Relaxed structures: CaY2O4

In CaY2O4, one Y atom in 16 was replaced by V or Pb. All runs used one cell of 56 atoms, in which the atoms and the lattice relaxed.

CaY2O4 (Fd-3m), relaxed in r2SCAN:
{"group": "Fd-3m", "origin": 2, "cell": {"a": 9.6}, "sites": [["Ca", "8b", 0.125, 0.125, 0.625], ["O", "32e", 0.013, 0.013, 0.237], ["Y", "16c", 0, 0, 0]]}

CaY2O4 (Fd-3m), relaxed in r2SCAN+rVV10:
{"group": "Fd-3m", "origin": 2, "cell": {"a": 9.575}, "sites": [["Ca", "8b", 0.125, 0.125, 0.625], ["O", "32e", 0.0129, 0.0129, 0.2371], ["Y", "16c", 0, 0, 0]]}

CaY2O4 (Fd-3m), relaxed in r2SCANh:
{"group": "Fd-3m", "origin": 2, "cell": {"a": 9.587}, "sites": [["Ca", "8b", 0.125, 0.125, 0.625], ["O", "32e", 0.0131, 0.0131, 0.2369], ["Y", "16c", 0, 0, 0]]}

V substituting for Y in CaY2O4 (Fd-3m), 1 in 16, spin-polarized, relaxed in r2SCAN:
{"group": "R-3m", "cell": {"a": 13.559, "c": 16.386}, "sites": [["Ca", "6c", 0, 0, 0.3722], ["Ca", "18h", 0.0016, 0.5008, 0.6241], ["O", "6c", 0, 0, 0.2326], ["O", "18h", 0.0021, 0.5011, 0.2386], ["O", "18h", 0.0709, 0.1418, 0.9224], ["O", "18h", 0.0917, 0.1835, 0.4202], ["O", "36i", 0.0165, 0.257, 0.2437], ["V", "3a", 0, 0, 0], ["Y", "9e", 0, 0.5, 0], ["Y", "18g", 0, 0.2495, 0.5], ["Y", "18h", 0.0828, 0.1656, 0.1606]]}

V substituting for Y in CaY2O4 (Fd-3m), 1 in 16, spin-polarized, relaxed in PBEsol:
{"group": "R-3m", "cell": {"a": 13.477, "c": 16.273}, "sites": [["Ca", "6c", 0, 0, 0.372], ["Ca", "18h", 0.0017, 0.5009, 0.6239], ["O", "6c", 0, 0, 0.2324], ["O", "18h", 0.0024, 0.5012, 0.2389], ["O", "18h", 0.0707, 0.1414, 0.9225], ["O", "18h", 0.0917, 0.1833, 0.4201], ["O", "36i", 0.0164, 0.2568, 0.2437], ["V", "3a", 0, 0, 0], ["Y", "9e", 0, 0.5, 0], ["Y", "18g", 0, 0.2494, 0.5], ["Y", "18h", 0.0829, 0.1658, 0.1603]]}

V substituting for Y in CaY2O4 (Fd-3m), 1 in 16, spin-polarized, relaxed in r2SCAN+rVV10:
{"group": "R-3m", "cell": {"a": 13.524, "c": 16.337}, "sites": [["Ca", "6c", 0, 0, 0.3721], ["Ca", "18h", 0.0016, 0.5008, 0.6239], ["O", "6c", 0, 0, 0.2326], ["O", "18h", 0.0023, 0.5011, 0.2387], ["O", "18h", 0.071, 0.142, 0.9226], ["O", "18h", 0.0916, 0.1833, 0.4201], ["O", "36i", 0.0164, 0.2568, 0.2437], ["V", "3a", 0, 0, 0], ["Y", "9e", 0, 0.5, 0], ["Y", "18g", 0, 0.2494, 0.5], ["Y", "18h", 0.0828, 0.1656, 0.1605]]}

V substituting for Y in CaY2O4 (Fd-3m), 1 in 16, spin-polarized, relaxed in r2SCANh:
{"group": "R-3m", "cell": {"a": 13.538, "c": 16.373}, "sites": [["Ca", "6c", 0, 0, 0.3722], ["Ca", "18h", 0.002, 0.501, 0.6241], ["O", "6c", 0, 0, 0.2327], ["O", "18h", 0.0021, 0.5011, 0.2384], ["O", "18h", 0.0707, 0.1414, 0.9218], ["O", "18h", 0.0918, 0.1836, 0.4202], ["O", "36i", 0.0165, 0.2571, 0.2438], ["V", "3a", 0, 0, 0], ["Y", "9e", 0, 0.5, 0], ["Y", "18g", 0, 0.2495, 0.5], ["Y", "18h", 0.0829, 0.1658, 0.1609]]}

V substituting for Y in CaY2O4 (Fd-3m), 1 in 16, spin-polarized, relaxed in HSE06:
{"group": "R-3m", "cell": {"a": 13.536, "c": 16.382}, "sites": [["Ca", "6c", 0, 0, 0.3723], ["Ca", "18h", 0.0021, 0.501, 0.6243], ["O", "6c", 0, 0, 0.2328], ["O", "18h", 0.002, 0.501, 0.2382], ["O", "18h", 0.0706, 0.1412, 0.9215], ["O", "18h", 0.0919, 0.1839, 0.4202], ["O", "36i", 0.0167, 0.2573, 0.2438], ["V", "3a", 0, 0, 0], ["Y", "9e", 0, 0.5, 0], ["Y", "18g", 0, 0.2495, 0.5], ["Y", "18h", 0.0829, 0.1657, 0.1611]]}

Pb substituting for Y in CaY2O4 (Fd-3m), 1 in 16, spin-polarized, relaxed in r2SCAN:
{"group": "R-3m", "cell": {"a": 13.609, "c": 16.628}, "sites": [["Ca", "6c", 0, 0, 0.3749], ["Ca", "18h", 0.0034, 0.5017, 0.375], ["O", "6c", 0, 0, 0.2362], ["O", "18h", 0.0006, 0.5003, 0.237], ["O", "18h", 0.078, 0.156, 0.9089], ["O", "18h", 0.0919, 0.1838, 0.4209], ["O", "36i", 0.0183, 0.2591, 0.2456], ["Pb", "3a", 0, 0, 0], ["Y", "9e", 0, 0.5, 0], ["Y", "18g", 0, 0.2498, 0.5], ["Y", "18h", 0.0837, 0.1673, 0.1665]]}

Pb substituting for Y in CaY2O4 (Fd-3m), 1 in 16, spin-polarized, relaxed in PBEsol:
{"group": "R-3m", "cell": {"a": 13.527, "c": 16.527}, "sites": [["Ca", "6c", 0, 0, 0.3748], ["Ca", "18h", 0.0037, 0.5019, 0.3749], ["O", "6c", 0, 0, 0.2362], ["O", "18h", 0.0007, 0.5003, 0.2371], ["O", "18h", 0.0784, 0.1567, 0.9087], ["O", "18h", 0.0918, 0.1836, 0.4208], ["O", "36i", 0.0183, 0.2591, 0.2457], ["Pb", "3a", 0, 0, 0], ["Y", "9e", 0, 0.5, 0], ["Y", "18g", 0, 0.2498, 0.5], ["Y", "18h", 0.0837, 0.1674, 0.1664]]}

Pb substituting for Y in CaY2O4 (Fd-3m), 1 in 16, spin-polarized, relaxed in r2SCAN+rVV10:
{"group": "R-3m", "cell": {"a": 13.574, "c": 16.58}, "sites": [["Ca", "6c", 0, 0, 0.3748], ["Ca", "18h", 0.0034, 0.5017, 0.375], ["O", "6c", 0, 0, 0.2363], ["O", "18h", 0.0006, 0.5003, 0.2371], ["O", "18h", 0.0781, 0.1562, 0.9091], ["O", "18h", 0.0918, 0.1836, 0.4208], ["O", "36i", 0.0181, 0.259, 0.2456], ["Pb", "3a", 0, 0, 0], ["Y", "9e", 0, 0.5, 0], ["Y", "18g", 0, 0.2498, 0.5], ["Y", "18h", 0.0837, 0.1673, 0.1664]]}

Pb substituting for Y in CaY2O4 (Fd-3m), 1 in 16, spin-polarized, relaxed in r2SCANh:
{"group": "R-3m", "cell": {"a": 13.589, "c": 16.602}, "sites": [["Ca", "6c", 0, 0, 0.3749], ["Ca", "18h", 0.0032, 0.5016, 0.375], ["O", "6c", 0, 0, 0.2361], ["O", "18h", 0.0006, 0.5003, 0.2369], ["O", "18h", 0.0777, 0.1555, 0.9092], ["O", "18h", 0.0919, 0.1839, 0.4209], ["O", "36i", 0.0183, 0.2591, 0.2456], ["Pb", "3a", 0, 0, 0], ["Y", "9e", 0, 0.5, 0], ["Y", "18g", 0, 0.2498, 0.5], ["Y", "18h", 0.0836, 0.1673, 0.1664]]}

Pb substituting for Y in CaY2O4 (Fd-3m), 1 in 16, spin-polarized, relaxed in HSE06:
{"group": "R-3m", "cell": {"a": 13.589, "c": 16.607}, "sites": [["Ca", "6c", 0, 0, 0.3749], ["Ca", "18h", 0.0031, 0.5015, 0.3749], ["O", "6c", 0, 0, 0.2361], ["O", "18h", 0.0005, 0.5003, 0.2368], ["O", "18h", 0.0776, 0.1551, 0.9092], ["O", "18h", 0.092, 0.184, 0.421], ["O", "36i", 0.0185, 0.2592, 0.2456], ["Pb", "3a", 0, 0, 0], ["Y", "9e", 0, 0.5, 0], ["Y", "18g", 0, 0.2498, 0.5], ["Y", "18h", 0.0836, 0.1673, 0.1665]]}
